Crystal record: CdHgZn2Se4 (Amm2)

This crystal was built from CdHgZn2Te4 (Amm2; itself made from HgTe by substitution) by replacing Te by Se.

Method
Structure relaxed by r2SCAN in our DFT code. Also run on that structure: the hybrid HSE06 (VASP).

Computing times, on virtual CPUs of a shared Intel Xeon server
Method | k-points | One run
r2SCAN (our DFT code) | 6×4×4 | 1.8 min on 1 CPU
GLLB-SC (GPAW) | 6×4×4 | not given
MVS (VASP) | 6×4×4 | not given
HSE06 (VASP) | 3×2×2 | not given
M05-2X (VASP) | 3×2×2 | not given
One run is the wall time to compute the 8-atom cell from scratch, at fixed geometry with those k-points, plus any analysis of its bands, orbitals and charges, which differs between methods.

Spin-orbit coupling is left out of the properties listed below, though the crystal holds Hg. For the thermal conductivity, force constants were fitted to randomly displaced supercells, with k-meshes of their own, for the phonons' Boltzmann equation with three-phonon, four-phonon and isotope scattering. The crystal is perfect, ordered and at its 0 K volume, and conduction and scattering by electrons are left out. With r2SCAN or PBEsol, half of about 90 measured crystals came within a fifth and nine in ten within a factor of 2, not counting the softest and most anharmonic, for which no value is given. Heat that tunnels between modes is added, by Wigner's formula. A random alloy can conduct several times less than an ordered one, and tens of times less if its masses differ widely. A learned potential lacks long-range dipole forces, and is typically 10 to 25% from DFT.

Properties
Property | Method and value
Band gap (eV) | r2SCAN gives 0.71, HSE06 gives 1.28
Formation energy (eV/atom) | r2SCAN gives −0.662
Volume per atom (Å³) | r2SCAN gives 25.78
Mean lattice thermal conductivity at 300 K (W/(m K)) | r2SCAN gives 2.38

In r2SCAN the gap is direct; the valence edge is mainly Se p; the conduction edge is mainly Hg s, Zn s and Se s. M05-2X typically makes a semiconductor's gap 2.1 eV too wide. The hybrid M05-2X in the program VASP disagrees on the band gap, giving 3.76 eV. OptB88-vdW in the program VASP disagrees on the band gap, giving 0.16 eV.

Stability
At 0 K, r2SCAN finds no imaginary vibration at the zone centre.

Structure
data_CdHgZn2Se4
_symmetry_space_group_name_H-M 'Amm2'
_symmetry_Int_Tables_number 38
_cell_length_a 4.155
_cell_length_b 8.3
_cell_length_c 11.959
_cell_angle_alpha 90
_cell_angle_beta 90
_cell_angle_gamma 90
loop_
_atom_site_label
_atom_site_fract_x
_atom_site_fract_y
_atom_site_fract_z
Zn1 0 0.2511 0.25
Cd1 0.5 0 0.5004
Se1 0 0 0.6366
Se2 0 0 0.1389
Se3 0.5 0.2484 0.3622
Hg1 0.5 0 0.9998